Relaxed structures: Sn2S3Se

The S and Se atoms of Sn2S3Se were arranged in different patterns on the sites that they share. All patterns used one cell of 12 atoms with 8 of these sites, and the atoms and the lattice relaxed.

Sn2S3Se (P-1), relaxed in HSE06+D3 (VASP):
{"group": "P-1", "cell": {"a": 6.624, "b": 7.376, "c": 7.377, "alpha": 60.01, "beta": 89.47, "gamma": 73.39}, "sites": [["S", "2i", 0.2289, 0.0066, 0.8696], ["S", "2i", 0.229, 0.5062, 0.87], ["S", "2i", 0.2299, 0.0061, 0.3703], ["Se", "2i", 0.2552, 0.4969, 0.3742], ["Sn", "2i", 0.0001, 0.249, 0.0018], ["Sn", "2i", 0.0003, 0.7523, 0.5]]}

Sn2S3Se (C2/m), relaxed in HSE06+D3 (VASP):
{"group": "C2/m", "cell": {"a": 12.777, "b": 7.378, "c": 6.601, "beta": 108.73}, "sites": [["S", "4i", 0.1213, 0.5, 0.7304], ["S", "8j", 0.1285, 0.2501, 0.2707], ["Se", "4i", 0.1256, 0, 0.756], ["Sn", "4h", 0, 0.2523, 0.5], ["Sn", "4i", 0.2492, 0.5, 0.4999]]}

Sn2S3Se (C2/m), relaxed in rev-vdW-DF2 (VASP):
{"group": "C2/m", "cell": {"a": 12.909, "b": 7.454, "c": 6.437, "beta": 109.49}, "sites": [["S", "4i", 0.1233, 0.5, 0.743], ["S", "8j", 0.1262, 0.2509, 0.2582], ["Se", "4i", 0.1282, 0, 0.7694], ["Sn", "4h", 0, 0.2522, 0.5], ["Sn", "4i", 0.2495, 0.5, 0.5011]]}

Sn2S3Se (C2/m), relaxed in r2SCAN+D3(BJ) (VASP):
{"group": "C2/m", "cell": {"a": 12.816, "b": 7.399, "c": 6.461, "beta": 109.26}, "sites": [["S", "4i", 0.1226, 0.5, 0.7384], ["S", "8j", 0.127, 0.2506, 0.263], ["Se", "4i", 0.1272, 0, 0.7637], ["Sn", "4h", 0, 0.2523, 0.5], ["Sn", "4i", 0.2493, 0.5, 0.5009]]}

Sn2S3Se (Pm), relaxed in HSE06+D3 (VASP):
{"group": "Pm", "cell": {"a": 6.385, "b": 3.691, "c": 6.597, "beta": 108.66}, "sites": [["S", "1a", 0.0074, 0, 0.7722], ["S", "1b", 0.5071, 0.5, 0.7738], ["S", "1b", 0.9932, 0.5, 0.2323], ["Se", "1a", 0.5009, 0, 0.2588], ["Sn", "1a", 0.7519, 0, 0.0038], ["Sn", "1b", 0.2484, 0.5, 0.003]]}

Sn2S3Se (Pm), relaxed in rev-vdW-DF2 (VASP):
{"group": "Pm", "cell": {"a": 6.429, "b": 3.731, "c": 6.453, "beta": 109.46}, "sites": [["S", "1a", 0.2392, 0, 0.4976], ["S", "1a", 0.7553, 0, 0.0023], ["S", "1b", 0.2406, 0.5, 0.9971], ["Se", "1b", 0.7276, 0.5, 0.4943], ["Sn", "1a", 0.9971, 0, 0.7517], ["Sn", "1b", 0.9962, 0.5, 0.2481]]}

Sn2S3Se (Pm), relaxed in r2SCAN+D3(BJ) (VASP):
{"group": "Pm", "cell": {"a": 6.405, "b": 3.702, "c": 6.457, "beta": 109.22}, "sites": [["S", "1a", 0.0046, 0, 0.7644], ["S", "1b", 0.5041, 0.5, 0.766], ["S", "1b", 0.996, 0.5, 0.24], ["Se", "1a", 0.5039, 0, 0.2667], ["Sn", "1a", 0.7519, 0, 0.0037], ["Sn", "1b", 0.2483, 0.5, 0.0031]]}

Sn2S3Se (P1), relaxed in HSE06+D3 (VASP):
12
Lattice="1.8414 -6.34 0.014 7.3821 0.0035 0.0002 3.6918 1.0838 6.2933" pbc="T T T"
S 5.519 -4.728 0.81
S 9.21 -4.726 0.81
S 1.833 -1.042 2.327
S 5.524 -1.041 2.328
Sn 5.519 -5.782 3.137
Sn 9.21 -5.78 3.137
Se 3.673 -4.026 3.923
Se 7.364 -4.024 3.923
S 3.679 -0.493 5.473
S 7.37 -0.492 5.473
Sn 7.365 -5.233 6.302
Sn 11.057 -5.231 6.302

Sn2S3Se (P1), relaxed in rev-vdW-DF2 (VASP):
12
Lattice="1.8655 -6.1581 -0.0306 7.461 -0.0016 0.0003 3.7305 1.0944 6.3596" pbc="T T T"
S 5.583 -4.514 0.774
S 9.314 -4.515 0.774
S 1.851 -1.075 2.352
S 5.582 -1.076 2.352
Sn 5.582 -5.6 3.126
Sn 9.313 -5.601 3.126
Se 3.718 -3.805 3.914
Se 7.448 -3.806 3.914
S 3.717 -0.519 5.538
S 7.447 -0.52 5.538
Sn 7.448 -5.039 6.323
Sn 11.178 -5.04 6.324

Sn2S3Se (started in P1), relaxed in r2SCAN+D3(BJ) (VASP):
{"group": "Cm", "cell": {"a": 12.381, "b": 3.702, "c": 6.405, "beta": 99.93}, "sites": [["S", "2a", 0.1135, 0, 0.871], ["S", "2a", 0.1141, 0.5, 0.3703], ["S", "2a", 0.3763, 0.5, 0.1258], ["Se", "2a", 0.3632, 0, 0.62], ["Sn", "2a", 0.4944, 0, 0.9992], ["Sn", "2a", 0.4951, 0.5, 0.4962]]}
